Relaxed structures: Rb4KI5

One point defect at a time was put into Rb4KI5: K-on-Rb antisite (site 2 of 2); I vacancy (site 3 of 3); H interstitial. The perfect cell has 30 atoms. Its lattice was held, and the atoms relaxed.

Rb4KI5 (Immm), relaxed in HSE06:
{"group": "Immm", "cell": {"a": 5.219, "b": 7.395, "c": 26.124}, "sites": [["I", "2d", 0, 0.5, 0], ["I", "4j", 0, 0.5, 0.2008], ["I", "4j", 0, 0.5, 0.4044], ["K", "2a", 0, 0, 0], ["Rb", "4i", 0, 0, 0.1979], ["Rb", "4i", 0, 0, 0.4006]]}

A neutral K-on-Rb antisite (site 2 of 2) in Rb4KI5 (Immm), 30-atom cell, relaxed in HSE06:
30
Lattice="5.2185 -7.3948 0 -10.437 -7.3948 0 2.6093 -3.6974 -13.0619" pbc="T T T"
I -5.219 -11.092 -10.558
I 0.005 -11.098 -10.56
I 5.214 -11.086 -10.56
Rb 0.017 -14.794 -10.485
Rb 0 -7.395 -10.479
Rb 5.201 -7.39 -10.485
Rb -2.592 -11.097 -7.873
Rb 2.609 -11.092 -7.875
Rb 2.592 -3.693 -7.873
I -2.609 -14.79 -7.826
I -2.605 -7.401 -7.822
I 2.605 -7.388 -7.822
I -5.219 -11.092 -5.239
I 0.049 -11.087 -5.189
Rb -5.216 -7.385 -5.167
Rb 0 -7.395 -5.16
Rb 5.216 -7.404 -5.167
I -0.049 -3.702 -5.189
Rb -2.601 -11.067 -2.597
K -2.609 -3.697 -2.587
Rb 2.601 -3.723 -2.597
I 2.612 -7.467 -2.499
I -7.828 -7.395 -2.498
I -2.612 -7.322 -2.499
I -5.173 -3.69 -0.052
I -0.045 -3.705 -0.052
I -5.219 -11.092 -0.007
K -5.215 -7.382 -0.006
K 0 -7.395 -0.013
K -0.003 -0.013 -0.006

A neutral K-on-Rb antisite (site 2 of 2) in Rb4KI5 (Immm), 30-atom cell, relaxed in PBEsol:
30
Lattice="5.1138 -7.2452 0 -10.2276 -7.2452 0 2.5569 -3.6226 -12.7983" pbc="T T T"
Rb 0.02 -14.495 -10.271
I -5.114 -10.868 -10.341
I 0.005 -10.873 -10.35
I 5.109 -10.863 -10.35
Rb 0 -7.245 -10.262
Rb 5.094 -7.241 -10.271
I -2.557 -14.49 -7.669
Rb -2.536 -10.872 -7.715
Rb 2.557 -10.868 -7.722
I -2.552 -7.251 -7.659
I 2.552 -7.24 -7.659
Rb 2.536 -3.618 -7.715
I -5.114 -10.868 -5.139
I 0.051 -10.863 -5.088
Rb 5.113 -7.253 -5.061
Rb -5.113 -7.237 -5.061
Rb 0 -7.245 -5.052
I -0.051 -3.627 -5.088
Rb -2.55 -10.841 -2.549
K -2.557 -3.623 -2.541
Rb 2.55 -3.65 -2.549
I 2.561 -7.318 -2.447
I -7.671 -7.245 -2.445
I -2.561 -7.173 -2.447
I -5.068 -3.616 -0.052
I -0.046 -3.629 -0.052
I -5.114 -10.868 -0.006
K -5.113 -7.234 -0.003
K 0 -7.245 -0.013
K -0.001 -0.011 -0.003

A neutral K-on-Rb antisite (site 2 of 2) in Rb4KI5 (Immm), 30-atom cell, relaxed in r2SCAN:
30
Lattice="5.1849 -7.3479 0 -10.3699 -7.3479 0 2.5925 -3.674 -12.982" pbc="T T T"
I -5.185 -11.022 -10.492
I 0.005 -11.027 -10.502
I 5.18 -11.017 -10.502
Rb 0.021 -14.7 -10.42
Rb 0 -7.348 -10.409
Rb 5.164 -7.343 -10.42
I -2.592 -14.696 -7.779
Rb -2.571 -11.026 -7.827
Rb 2.592 -11.022 -7.834
I -2.588 -7.354 -7.769
I 2.588 -7.342 -7.769
Rb 2.571 -3.669 -7.827
I -5.185 -11.022 -5.213
I 0.053 -11.017 -5.159
I -0.053 -3.678 -5.159
Rb 5.184 -7.356 -5.132
Rb -5.184 -7.34 -5.132
Rb 0 -7.348 -5.123
Rb -2.585 -10.993 -2.586
K -2.592 -3.674 -2.575
Rb 2.585 -3.702 -2.586
I 2.597 -7.423 -2.479
I -7.777 -7.348 -2.477
I -2.597 -7.273 -2.479
I -5.137 -3.667 -0.054
I -0.048 -3.681 -0.054
I -5.185 -11.022 -0.007
K -5.183 -7.336 -0.004
K 0 -7.348 -0.014
K -0.001 -0.012 -0.004

A neutral I vacancy (site 3 of 3) in Rb4KI5 (Immm), 30-atom cell, spin-polarized, relaxed in HSE06:
29
Lattice="5.2185 -7.3948 0 -10.437 -7.3948 0 2.6093 -3.6974 -13.0619" pbc="T T T"
K -2.61 -11.095 -13.06
K 2.61 -11.09 -13.06
K 2.609 -3.697 -13.057
I -5.213 -11.093 -10.557
I 0 -11.092 -10.56
I 5.213 -11.091 -10.557
Rb 0 -14.791 -10.467
Rb 0 -7.393 -10.467
Rb 5.219 -7.395 -10.47
Rb -2.594 -11.09 -7.875
Rb 2.594 -11.094 -7.875
Rb 2.609 -3.697 -7.888
I -2.608 -14.784 -7.814
I -2.609 -7.395 -7.813
I 2.608 -7.4 -7.814
I -5.213 -11.076 -5.246
Rb -5.219 -7.357 -5.169
Rb 0.001 -7.432 -5.169
Rb 5.219 -7.395 -5.17
I -0.005 -3.713 -5.246
Rb -2.597 -11.09 -2.613
Rb -2.622 -3.699 -2.613
Rb 2.609 -3.697 -2.6
I -7.828 -7.391 -2.498
I -2.609 -7.395 -2.498
I 2.61 -7.399 -2.498
I -5.212 -11.095 -0.007
I 0 -11.092 -0.006
I -0.006 -3.694 -0.007

A neutral I vacancy (site 3 of 3) in Rb4KI5 (Immm), 30-atom cell, spin-polarized, relaxed in PBEsol:
29
Lattice="5.1138 -7.2452 0 -10.2276 -7.2452 0 2.5569 -3.6226 -12.7983" pbc="T T T"
K -2.558 -10.87 -12.796
K 2.558 -10.865 -12.796
K 2.557 -3.623 -12.792
Rb 0 -14.492 -10.252
I -5.107 -10.869 -10.345
I 0 -10.868 -10.347
I 5.107 -10.867 -10.345
Rb 0 -7.243 -10.252
Rb 5.114 -7.245 -10.256
I -2.556 -14.486 -7.653
Rb -2.546 -10.866 -7.724
Rb 2.546 -10.869 -7.724
I 2.556 -7.25 -7.653
I -2.557 -7.245 -7.65
Rb 2.557 -3.623 -7.735
I -5.109 -10.849 -5.145
Rb 0.003 -7.281 -5.061
Rb -5.116 -7.209 -5.061
Rb 5.114 -7.245 -5.061
I -0.005 -3.641 -5.145
Rb -2.547 -10.866 -2.563
Rb -2.567 -3.624 -2.563
Rb 2.557 -3.623 -2.552
I -7.671 -7.241 -2.445
I -2.557 -7.245 -2.447
I 2.557 -7.249 -2.445
I -5.107 -10.87 -0.008
I 0 -10.868 -0.007
I -0.007 -3.621 -0.008

A neutral I vacancy (site 3 of 3) in Rb4KI5 (Immm), 30-atom cell, spin-polarized, relaxed in r2SCAN:
29
Lattice="5.1849 -7.3479 0 -10.3699 -7.3479 0 2.5925 -3.674 -12.982" pbc="T T T"
K -2.593 -11.026 -12.978
K 2.593 -11.018 -12.978
K 2.592 -3.674 -12.971
I -5.173 -11.024 -10.492
I 0 -11.022 -10.503
I 5.173 -11.019 -10.492
Rb -0.001 -14.699 -10.4
Rb 0.001 -7.345 -10.4
Rb 5.185 -7.348 -10.41
I -2.597 -14.694 -7.767
Rb -2.567 -11.02 -7.82
Rb 2.567 -11.024 -7.82
I 2.597 -7.35 -7.767
I -2.592 -7.348 -7.765
Rb 2.592 -3.674 -7.847
I -5.185 -10.997 -5.218
I 0 -3.699 -5.218
Rb 0.004 -7.405 -5.133
Rb -5.189 -7.291 -5.133
Rb 5.185 -7.348 -5.132
Rb -2.568 -11.02 -2.614
Rb -2.617 -3.676 -2.614
Rb 2.592 -3.674 -2.589
I -7.781 -7.347 -2.472
I -2.592 -7.348 -2.474
I 2.596 -7.349 -2.472
I -5.172 -11.026 -0.015
I -5.185 -3.674 -0.002
I -0.013 -3.67 -0.015

A neutral H interstitial in Rb4KI5 (Immm), 30-atom cell, spin-polarized, relaxed in HSE06:
31
Lattice="5.2185 -7.3948 0 -10.437 -7.3948 0 2.6093 -3.6974 -13.0619" pbc="T T T"
K -2.584 -11.115 -13.051
K 2.645 -11.124 -13.053
I -2.607 -14.819 -13.039
I -5.213 -11.123 -10.586
I 0.036 -11.124 -10.551
I 5.246 -11.122 -10.556
Rb 0.026 -14.816 -10.478
Rb 0.037 -7.427 -10.474
Rb 5.226 -7.428 -10.446
Rb -7.79 -11.105 -7.894
Rb -2.62 -11.12 -7.942
Rb 2.65 -11.131 -7.865
I -2.583 -7.447 -7.865
I -2.571 -14.801 -7.815
I 2.617 -7.417 -7.795
Rb -5.188 -14.781 -5.17
I -5.175 -11.096 -5.246
I -0.053 -11.043 -5.246
Rb -5.156 -7.404 -5.171
Rb -0.037 -7.315 -5.169
H -3.294 -5.048 -5.221
I 0.076 -3.654 -5.246
Rb -7.79 -11.103 -2.595
Rb -2.568 -3.73 -2.616
Rb -2.619 -11.116 -2.548
I -7.791 -7.405 -2.499
I 2.619 -7.414 -2.515
I -2.584 -7.44 -2.449
I -5.182 -3.729 -0.011
I 0.031 -3.724 -0.008
K 0.009 -0.032 -0.014

A neutral H interstitial in Rb4KI5 (Immm), 30-atom cell, spin-polarized, relaxed in PBEsol:
31
Lattice="5.1138 -7.2452 0 -10.2276 -7.2452 0 2.5569 -3.6226 -12.7983" pbc="T T T"
I -2.56 -14.521 -12.772
K -2.533 -10.893 -12.784
K 2.595 -10.9 -12.788
I -5.113 -10.901 -10.378
Rb 0.025 -14.519 -10.264
I 0.039 -10.9 -10.337
I 5.143 -10.899 -10.341
Rb 0.04 -7.278 -10.259
Rb 5.116 -7.281 -10.223
Rb -2.568 -10.897 -7.792
Rb -7.631 -10.882 -7.737
Rb 2.599 -10.914 -7.701
I -2.533 -7.297 -7.702
I -2.515 -14.502 -7.65
I 2.557 -7.27 -7.624
Rb -5.083 -14.475 -5.061
I -5.063 -10.864 -5.145
I -0.046 -10.819 -5.144
Rb -5.04 -7.244 -5.061
Rb -0.051 -7.155 -5.059
H -3.232 -4.937 -5.125
I 0.073 -3.572 -5.146
Rb -7.631 -10.879 -2.551
Rb -2.514 -3.662 -2.579
Rb -2.568 -10.892 -2.496
I 2.561 -7.268 -2.469
I -7.632 -7.256 -2.448
I -2.534 -7.29 -2.395
I -5.074 -3.655 -0.013
I 0.032 -3.651 -0.011
K 0.004 -0.035 -0.02

A neutral H interstitial in Rb4KI5 (Immm), 30-atom cell, spin-polarized, relaxed in r2SCAN:
31
Lattice="5.1849 -7.3479 0 -10.3699 -7.3479 0 2.5925 -3.674 -12.982" pbc="T T T"
I -2.592 -14.727 -12.96
K 2.626 -11.054 -12.972
K -2.57 -11.047 -12.969
I -5.181 -11.054 -10.526
I 0.035 -11.054 -10.492
I 5.212 -11.052 -10.496
Rb 0.022 -14.724 -10.411
Rb 0.036 -7.38 -10.407
Rb 5.19 -7.381 -10.376
Rb -7.74 -11.035 -7.852
Rb -2.6 -11.05 -7.895
I -2.556 -14.707 -7.762
Rb 2.631 -11.06 -7.821
I -2.57 -7.399 -7.815
I 2.595 -7.369 -7.741
I -5.142 -11.019 -5.218
I -0.046 -10.972 -5.218
H -3.22 -5.047 -5.192
I 0.074 -3.625 -5.219
Rb -5.158 -14.681 -5.132
Rb -5.126 -7.348 -5.133
Rb -0.044 -7.268 -5.131
Rb -7.74 -11.032 -2.584
Rb -2.554 -3.704 -2.606
Rb -2.6 -11.045 -2.541
I -7.743 -7.358 -2.479
I 2.597 -7.366 -2.496
I -2.571 -7.39 -2.427
I -5.15 -3.706 -0.01
I 0.03 -3.702 -0.008
K 0.007 -0.032 -0.016
